Crystal record: Re3S5Se (P3m1)

Re3S5Se was modelled from Mo3S5Se (P3m1; itself made from MoS2 by substitution) by replacing Mo by Re.

How was it computed?
We optimised the atoms and lattice with plane-wave r2SCAN+D3(BJ) in our DFT code, keeping the symmetry. For comparison we relaxed it with the hybrid HSE06+D3(BJ) (our DFT code) and rVV10 (our DFT code).

Computing times, on virtual CPUs of a shared AMD EPYC server
Method | k-points | One run
r2SCAN+D3(BJ) (our DFT code) | 11×11×2 | 71 s on 1 CPU
r2SCAN+D3(BJ) (VASP) | 11×11×2 | not given
rVV10 (our DFT code) | 11×11×2 | 45 s on 1 CPU
r2SCAN+D3(BJ)-ATM (our DFT code) | 11×11×2 | 47 s on 1 CPU
HSE06+D3(BJ) (our DFT code) | 10×10×2 | 2.6 min on 4 CPUs
One run is the wall time to compute the 9-atom cell from scratch, at fixed geometry with those k-points, plus any analysis of its bands, orbitals and charges, which differs between methods.

A machine-learned potential finds that this structure, once disturbed, distorts and gains at least 54 meV per atom. The formation energy's elemental references include the S8 molecule. HSE06+D3(BJ) (our DFT code): In tests on layered crystals, this functional made a layer's own lattice about 1% too small, and put the layers about 3% too close. HSE06+D3(BJ) tends to make a metal's bands too wide and its moments too large, so a GGA is often nearer to measurement. The density of states is a broadened average over interpolated bands, and can be 20% or more from the value at the Fermi level itself.

What does the calculation predict?
Property | r2SCAN+D3(BJ) | HSE06+D3(BJ) | rVV10
Formation energy (eV/atom) | −0.371 | −0.358 | −0.298
Volume per atom (Å³) | 18.48 | 17.09 | 18.94
Density of states at E_F (states/eV per atom) | 0.92 | 0.64 | 1.09
Highest phonon at Γ (cm⁻¹) | 395 | n/a | 355

It has no band gap in r2SCAN+D3(BJ), and the states at the Fermi level are mainly Re d. It has none in HSE06+D3(BJ) either.

What is known of its stability?
At 0 K, r2SCAN+D3(BJ) finds no imaginary vibration at the zone centre, though rVV10 finds it unstable against strain.

Where are the atoms?
The crystal is trigonal (P3m1). Its primitive cell in extended XYZ format, in Å:
9
Lattice="3.2844 0 0 -1.6422 2.8443 0 0 0 17.8033" pbc="T T T"
S 0 0 10.369
S 0 0 13.258
S 1.642 0.948 1.544
S 0 1.896 4.52
S 0 1.896 7.401
Se 1.642 0.948 16.263
Re 0 0 0.124
Re 1.642 0.948 5.961
Re 0 1.896 11.808